Relaxed structures: SiS2

The crystal structure of SiS2 was changed from C2/m to octahedral (1T) or pyrite. The composition was held, and the atoms and the lattice relaxed within each structure's symmetry.

SiS2 (C2/m), unstable to distortion according to a learned potential, relaxed in r2SCAN+D3(BJ) (VASP):
{"group": "C2/m", "cell": {"a": 16.031, "b": 3.285, "c": 5.839, "beta": 95.44}, "sites": [["S", "4i", 0.0799, 0.5, 0.8767], ["S", "4i", 0.0849, 0, 0.3676], ["S", "4i", 0.2379, 0, 0.7306], ["Si", "2a", 0, 0, 0], ["Si", "4i", 0.1635, 0.5, 0.5272]]}

SiS2 (C2/m), unstable to distortion according to a learned potential, relaxed in rev-vdW-DF2 (Quantum ESPRESSO):
{"group": "C2/m", "cell": {"a": 16.118, "b": 3.312, "c": 5.883, "beta": 95.63}, "sites": [["S", "4i", 0.0814, 0.5, 0.8796], ["S", "4i", 0.0836, 0, 0.3694], ["S", "4i", 0.2387, 0, 0.7328], ["Si", "2a", 0, 0, 0], ["Si", "4i", 0.1636, 0.5, 0.5276]]}

SiS2 (C2/m), unstable to distortion according to a learned potential, relaxed in LDA (GPAW):
{"group": "C2/m", "cell": {"a": 15.793, "b": 3.292, "c": 5.719, "beta": 95.39}, "sites": [["S", "4i", 0.0831, 0, 0.3667], ["S", "4i", 0.0831, 0.5, 0.8795], ["S", "4i", 0.2392, 0, 0.7356], ["Si", "2a", 0, 0, 0], ["Si", "4i", 0.1626, 0.5, 0.5333]]}

SiS2 (P-3m1), relaxed in rev-vdW-DF2 (Quantum ESPRESSO):
{"group": "P-3m1", "cell": {"a": 3.295, "c": 5.84}, "sites": [["S", "2d", "1/3", "2/3", 0.2275], ["Si", "1a", 0, 0, 0]]}
